Relaxed structures: AgCrO2

Biaxial strain was applied to AgCrO2 in the (010) plane. Positive strain is tensile. The atoms and the rest of the lattice relaxed, so that the only stress is the imposed one.

AgCrO2 (C2/m), -1.5% biaxial strain in the (010) plane, spin-polarized, relaxed in PBEsol (VASP):
{"group": "C2/m", "cell": {"a": 4.908, "b": 3.001, "c": 6.335, "beta": 104.11}, "sites": [["Ag", "2a", 0, 0, 0], ["Cr", "2d", 0, 0.5, 0.5], ["O", "4i", 0.1071, 0, 0.3357]]}

AgCrO2 (C2/m), -0.75% biaxial strain in the (010) plane, spin-polarized, relaxed in PBEsol (VASP):
{"group": "C2/m", "cell": {"a": 4.946, "b": 2.982, "c": 6.383, "beta": 104.11}, "sites": [["Ag", "2a", 0, 0, 0], ["Cr", "2d", 0, 0.5, 0.5], ["O", "4i", 0.1086, 0, 0.3358]]}

AgCrO2 (C2/m), +0.75% biaxial strain in the (010) plane, spin-polarized, relaxed in PBEsol (VASP):
{"group": "C2/m", "cell": {"a": 5.02, "b": 2.949, "c": 6.48, "beta": 104.11}, "sites": [["Ag", "2a", 0, 0, 0], ["Cr", "2d", 0, 0.5, 0.5], ["O", "4i", 0.1114, 0, 0.3365]]}

AgCrO2 (C2/m), +1.5% biaxial strain in the (010) plane, spin-polarized, relaxed in PBEsol (VASP):
{"group": "C2/m", "cell": {"a": 5.058, "b": 2.934, "c": 6.528, "beta": 104.11}, "sites": [["Ag", "2a", 0, 0, 0], ["Cr", "2d", 0, 0.5, 0.5], ["O", "4i", 0.1126, 0, 0.337]]}

AgCrO2 (C2/m), +1.5% biaxial strain in the (010) plane, other dimensions held, spin-polarized, relaxed in PBEsol (VASP):
{"group": "C2/m", "cell": {"a": 5.058, "b": 2.965, "c": 6.528, "beta": 104.11}, "sites": [["Ag", "2a", 0, 0, 0], ["Cr", "2d", 0, 0.5, 0.5], ["O", "4i", 0.112, 0, 0.3377]]}
